Computed properties of W2Sn3S5Se5 (P3m1)

This crystal was modelled from Ti2Sn3S5Se5 (P3m1; itself made from SnSe2 by substitution) by replacing Ti by W.

The geometry is from rev-vdW-DF2 (Quantum ESPRESSO, 70 Ry cutoff) under symmetry constraints. Single-point runs followed with r2SCAN+rVV10 (VASP).

Computing times, on virtual CPUs of a shared server
Method | k-points | One run
rev-vdW-DF2 (Quantum ESPRESSO) | 9×9×1 | 4 min on 8 CPUs
r2SCAN+rVV10 (VASP) | 9×9×1 | not given
HSE06 (VASP) | 5×5×1 | not given
One run is the wall time to compute the 15-atom cell from scratch, at fixed geometry with those k-points, plus any analysis of its bands, orbitals and charges, which differs between methods.

A machine-learned potential finds that this structure, once disturbed, distorts and gains at least 39 meV per atom. The density of states is a broadened average over interpolated bands, and can be 20% or more from the value at the Fermi level itself. The formation energy's elemental references include the S8 molecule.

Method | Formation energy (eV/atom) | Volume per atom (Å³) | Density of states within 0.4 eV of E_F (states/eV per atom)
rev-vdW-DF2 | −0.358 | 22.51 | 0.31
r2SCAN+rVV10 | n/a | n/a | 0.26

It has no band gap in rev-vdW-DF2, and the states at the Fermi level are mainly W d.

The crystal is trigonal (P3m1). Its primitive cell in POSCAR format:
W2Sn3S5Se5
1.0
-1.7999 -3.1175 0
3.5998 0 0
0 0 30.0868
S W Se Sn
5 2 5 3
Direct
0.6667 0.3333 0.1373
0.6667 0.3333 0.3452
0.6667 0.3333 0.764
0.6667 0.3333 0.9445
0.3333 0.6667 0.8551
0 0 0.9891
0 0 0.8095
0.3333 0.6667 0.0411
0.3333 0.6667 0.2431
0.6667 0.3333 0.5567
0.3333 0.6667 0.451
0.3333 0.6667 0.6675
0 0 0.1879
0 0 0.3958
0 0 0.6122